Computed properties of Ba2BO3Br (P-3m1)

The starting structure is a calculated one from the Open Quantum Materials Database.

Method
We optimised the atoms and lattice with plane-wave HSE06 in our DFT code, keeping the symmetry. For comparison we relaxed it with r2SCAN (our DFT code) and the hybrid HISS+SOC (our DFT code).

Computing times, on virtual CPUs of a shared AMD EPYC server
Method | k-points | One run
HSE06 (our DFT code) | 5×5×2 | 86 s on 2 CPUs
r2SCAN (our DFT code) | 5×5×2 | 45 s on 1 CPU
TM (VASP) | 5×5×2 | not given
LAK (VASP) | 5×5×2 | not given
HISS+SOC (our DFT code) | 4×4×2 | 2.3 min on 8 CPUs
One run is the wall time to compute the 14-atom cell from scratch, at fixed geometry with those k-points, plus any analysis of its bands, orbitals and charges, which differs between methods. Semilocal runs correct the energies, forces and stresses of HISS+SOC (our DFT code) for a coarse k-mesh, and a single run's time leaves them out.

The formation energy's elemental references include the Br2 molecule. HISS is a doubly range-separated hybrid on PBE, with exact exchange only at middle range.

Structure
The crystal is trigonal (P-3m1). Its primitive cell in POSCAR format:
Ba2BO3Br
1.0
5.517 0 0
-2.7585 4.7779 0
0 0 11.1452
B O Br Ba
2 6 2 4
Direct
0 0 0.1324
0 0 0.8676
0.1448 0.8552 0.8679
0.8552 0.1448 0.1321
0.1448 0.2895 0.8679
0.8552 0.7105 0.1321
0.7105 0.8552 0.8679
0.2895 0.1448 0.1321
0.3333 0.6667 0.388
0.6667 0.3333 0.612
0.3333 0.6667 0.0741
0.6667 0.3333 0.9259
0.3333 0.6667 0.7032
0.6667 0.3333 0.2968

Properties
Method | Band gap (eV) | Formation energy (eV/atom) | Volume per atom (Å³) | Bulk modulus (GPa)
HSE06 | 4.94 | −2.846 | 20.98 | n/a
r2SCAN | 3.97 | −2.991 | 20.95 | n/a
HISS+SOC | 5.64 | n/a | 20.71 | 49

In HSE06 the gap is direct.

Experiment
The measured lattice constant a is 5.5157 Å (quoted by Bartlett, n.d.), while HSE06 gives 5.517 Å. The measured lattice constant c is 11.019 Å (quoted by Bartlett, n.d.), while HSE06 gives 11.145 Å. The measured volume per atom is 20.74 Å³ (quoted by Bartlett, n.d.), while HSE06 gives 20.98 Å³.

Stability
At 0 K, HSE06 finds no imaginary vibration at the zone centre.